Relaxed structures: Y3Rh2PdIn3

Films of Y3Rh2PdIn3 with (10-10) faces were cut to different thicknesses. Each has the bulk's composition, and bare surfaces. Indices refer to the conventional cell of the ordered crystal (P-62m). The in-plane lattice was held at the bulk's, and all atoms relaxed.

The (10-10) surface of Y3Rh2PdIn3 (P-62m), 6.5 Å film, relaxed in r2SCAN (VASP):
9
Lattice="7.5311 0 0 0 3.9139 0 0 0 18.3058" pbc="T T F"
Y 5.553 0 6.657
Rh 7.443 1.957 7.146
In 2.721 1.957 7.295
Y 0.643 0 9.153
Pd 3.719 0 9.153
In 5.625 1.957 9.153
In 2.721 1.957 11.011
Rh 7.443 1.957 11.159
Y 5.553 0 11.649

The (10-10) surface of Y3Rh2PdIn3 (P-62m), 6.5 Å film, relaxed in PBEsol (Quantum ESPRESSO):
9
Lattice="7.46 0 0 0 3.8636 0 0 0 18.3058" pbc="T T F"
Y 5.509 0 6.673
Rh 7.376 1.932 7.164
In 2.688 1.932 7.306
Y 0.632 0 9.153
Pd 3.681 0 9.153
In 5.571 1.932 9.153
In 2.688 1.932 11
Rh 7.376 1.932 11.142
Y 5.509 0 11.633

The (10-10) surface of Y3Rh2PdIn3 (P-62m), 12.9 Å film, relaxed in r2SCAN (VASP):
18
Lattice="7.5311 0 0 0 3.9139 0 0 0 24.7718" pbc="T T F"
Y 5.576 0 6.669
In 2.703 1.957 7.167
Rh 7.448 1.957 7.168
Pd 3.727 0 8.998
Y 0.648 0 9.168
In 5.657 1.957 9.236
In 2.81 1.957 10.747
Rh 0.005 1.957 11.334
Y 5.315 0 11.831
Y 1.55 0 12.941
Rh 3.771 1.957 13.437
In 6.576 1.957 14.025
In 1.892 1.957 15.536
Y 4.414 0 15.604
Pd 7.493 0 15.774
Rh 3.682 1.957 17.604
In 6.469 1.957 17.605
Y 1.81 0 18.103

The (10-10) surface of Y3Rh2PdIn3 (P-62m), 12.9 Å film, relaxed in PBEsol (Quantum ESPRESSO):
18
Lattice="7.46 0 0 0 3.8636 0 0 0 24.7718" pbc="T T F"
Y 5.538 0 6.713
In 2.663 1.932 7.207
Rh 7.38 1.932 7.219
Pd 3.688 0 9.017
Y 0.639 0 9.21
In 5.603 1.932 9.266
In 2.787 1.932 10.768
Rh 0.007 1.932 11.342
Y 5.264 0 11.833
Y 1.534 0 12.938
Rh 3.737 1.932 13.43
In 6.517 1.932 14.004
In 1.873 1.932 15.506
Y 4.369 0 15.562
Pd 7.418 0 15.755
Rh 3.651 1.932 17.553
In 6.393 1.932 17.564
Y 1.808 0 18.059

The (10-10) surface of Y3Rh2PdIn3 (P-62m), 19.4 Å film, relaxed in r2SCAN (VASP):
27
Lattice="7.5311 0 0 0 3.9139 0 0 0 31.2378" pbc="T T F"
Y 5.59 0 6.645
In 2.703 1.957 7.133
Rh 7.452 1.957 7.148
Pd 3.731 0 8.95
Y 0.655 0 9.143
In 5.66 1.957 9.209
In 2.815 1.957 10.711
Rh 0.031 1.957 11.286
Y 5.295 0 11.787
Y 1.566 0 12.939
Rh 3.737 1.957 13.409
In 6.548 1.957 13.937
Y 4.415 0 15.619
Pd 7.52 0 15.619
In 1.938 1.957 15.619
In 6.548 1.957 17.301
Rh 3.737 1.957 17.829
Y 1.566 0 18.299
Y 5.295 0 19.451
Rh 0.031 1.957 19.952
In 2.815 1.957 20.527
In 5.66 1.957 22.029
Y 0.655 0 22.095
Pd 3.731 0 22.288
In 2.703 1.957 24.105
Rh 7.452 1.957 24.09
Y 5.59 0 24.592

The (10-10) surface of Y3Rh2PdIn3 (P-62m), 19.4 Å film, relaxed in PBEsol (Quantum ESPRESSO):
27
Lattice="7.46 0 0 0 3.8636 0 0 0 31.2378" pbc="T T F"
Y 5.549 0 6.725
In 2.657 1.932 7.206
Rh 7.38 1.932 7.233
Pd 3.688 0 8.998
Y 0.642 0 9.222
In 5.601 1.932 9.275
In 2.793 1.932 10.766
Rh 0.031 1.932 11.326
Y 5.244 0 11.83
Y 1.554 0 12.971
Rh 3.707 1.932 13.436
In 6.489 1.932 13.948
Y 4.383 0 15.619
Pd 7.453 0 15.619
In 1.93 1.932 15.619
In 6.489 1.932 17.29
Rh 3.707 1.932 17.802
Y 1.554 0 18.267
Y 5.244 0 19.408
Rh 0.031 1.932 19.912
In 2.793 1.932 20.472
Y 0.642 0 22.016
In 5.601 1.932 21.963
Pd 3.688 0 22.24
In 2.657 1.932 24.032
Rh 7.38 1.932 24.004
Y 5.549 0 24.513
